Dy2Cr2O7 (I41/a)

The starting structure is that of Dy2Mn2O7 (Fd-3m), with Mn replaced by Cr.

VASP relaxed the atoms and the lattice in PBE+U, with PBE PAW potentials (O, Cr_pv, Dy_3), a 520 eV cutoff, Gaussian smearing of 0.05 eV, U = 3.7 eV on Cr d and 4×4×4 k-points along the computed cell's own vectors. r2SCAN was run once at that geometry, with no U, from the same starting spins. Its potential for Cr has the 3p shell in the core. The spins are collinear and spin–orbit coupling is left out, so no moment has an orbital part. An atom's moment is the part within a sphere round it, so the atoms' moments needn't add up to the cell's. In a test, such moments on V to Ni lay typically 0.2 to 0.4 μB from measured ordered moments. In a test, a search of spin orders like the one below ended with antiparallel spins for three in four known antiferromagnets, and with parallel ones for seven in eight ferromagnets.

Computing times, on virtual CPUs of a shared server
Method | k-points | Work | Runs | Total CPU time
PBE+U (VASP) | 4×4×4 | 1 cell of 22 atoms, relaxed | 17 | 16 h
r2SCAN (VASP) | 4×4×4 | 1 cell of 22 atoms, fixed geometry | 1 | 1.7 h
A total includes any relaxation, mostly from another method's geometry, and further runs for band edges, spin states, other properties or references, whose cells and meshes can differ.

The 4f electrons of Dy are frozen in the core, as in Dy³⁺, so no computed moment includes theirs. By Hund's rules the free ion has 10 μB, from spin and orbit together, and a crystal's field can lower that. The PBE+U formation energy is against the pure elements, each relaxed by the same method but with no U on Cr. It includes the fitted corrections of Wang et al. (2021) that the Materials Project uses: −0.687 eV for each O and −1.999 eV for each Cr. In a test on known compounds, such values lay typically 0.05 eV per atom from measured enthalpies, and over 0.18 in one case of ten. It doesn't show whether the crystal is stable against other compounds.

The crystal is tetragonal (I41/a). Its 22-atom cell in extended XYZ format, in Å:
22
Lattice="0 5.0287 5.0287 5.0212 0 5.0287 5.0212 5.0287 0" pbc="T T T"
O 2.058 5.022 5.022
O 4.568 2.508 2.508
O 5.077 5.018 2.047
O 5.077 5.026 7.997
O 5.02 5.022 5.022
O 4.964 2.047 5.026
O 4.964 7.997 5.018
O 2.566 4.562 2.512
O 2.453 2.512 0.454
O 2.453 2.504 4.561
O 7.531 7.537 7.537
O 2.566 0.454 2.504
O 7.983 5.022 5.022
O 0.451 2.508 2.508
Cr 1.255 1.251 1.251
Cr 1.255 3.765 3.765
Cr 3.765 3.765 1.251
Cr 3.765 1.251 3.765
Dy 3.765 6.28 3.765
Dy 3.765 3.765 6.279
Dy 6.276 3.765 3.765
Dy 6.276 6.28 6.279

Spin moments in μB, without the 4f electrons of Dy, in the same order of atoms:
PBE+U: −0.06 −0.06 −0.07 −0.07 0.00 −0.07 −0.07 −0.07 −0.07 −0.07 0.00 −0.07 −0.06 −0.06 2.17 2.17 2.17 2.17 0.01 0.01 0.01 0.01
r2SCAN: −0.05 −0.05 −0.07 −0.07 0.00 −0.07 −0.07 −0.07 −0.07 −0.07 0.00 −0.07 −0.05 −0.05 2.15 2.14 2.14 2.15 0.01 0.01 0.01 0.01

Net spin moment of the 22-atom cell, without the 4f electrons of Dy: PBE+U gives 8.00 μB, r2SCAN gives 8.00 μB
Formation energy: PBE+U gives −2.972 eV/atom
Volume: PBE+U gives 11.54 Å³ per atom

In PBE+U the state given has parallel spins, and a gap at the computed k-points. Its spins started with sizes of 4 μB on Cr. The crystal was first relaxed from a start with parallel spins, and two other patterns of signs were then tried at that geometry. The first state was taken further. The nearest other had antiparallel spins that don't cancel, with a net moment of 4.13 μB for this cell, and lay 101 meV per atom of Cr above it. An order that wasn't tried may lie lower. While the symmetry was kept, the lowest of these states had partly filled d levels and no gap. So it was relaxed again with no symmetry, which lets the d orbitals fill otherwise. That lowered it by 38 meV per atom, and gave the structure and values here. The orders weren't compared again. Any distortions of under 0.02 Å were then averaged out. The crystal started in the space group Fd-3m and ended in I41/a. That change may belong to this one state at 0 K, and need not be seen in a sample.